TaW4N5 (P-6m2)

This crystal was built from TaNb4N5 (P-6m2; itself made from NbN by substitution) by replacing Nb by W.

PBEsol: plane-wave DFT (VASP), gave the structure
PET-OMat-S: machine-learned potential, relaxed for itself

Computing times, on virtual CPUs of a shared server
Method | k-points | One run
PBEsol (VASP) | 14×14×3 | 2.8 min on 1 CPU
MS2 (VASP) | 14×14×3 | 4.5 min on 2 CPUs
PET-OMat-S | n/a | under 1 s on 1 CPU
One run is the wall time to compute the 10-atom cell from scratch, at fixed geometry with those k-points, plus any analysis of its bands, orbitals and charges, which differs between methods.

The density of states is a broadened average over interpolated bands, and can be 20% or more from the value at the Fermi level itself.

The crystal is hexagonal (P-6m2). Its primitive cell in extended XYZ format, in Å:
10
Lattice="-2.8619 0 0 1.431 -2.4785 0 0 0 14.39" pbc="T T T"
N 0 -1.652 12.935
N 0 -1.652 1.455
N 0 -1.652 4.294
N 0 -1.652 7.195
N 0 -1.652 10.096
W -1.431 -0.826 2.886
W -1.431 -0.826 5.756
W -1.431 -0.826 8.634
W -1.431 -0.826 11.504
Ta -1.431 -0.826 0

At 0 K, PET-OMat-S finds no imaginary vibration in a supercell of 40 atoms.

Property | PBEsol | PET-OMat-S
Formation energy (eV/atom) | −0.498 | −0.397
Volume per atom (Å³) | 10.21 | 10.49
Bulk modulus (GPa) | n/a | 353
Density of states at E_F (states/eV per atom) | 0.45 | n/a

It has no band gap in PBEsol, and the states at the Fermi level are mainly W d.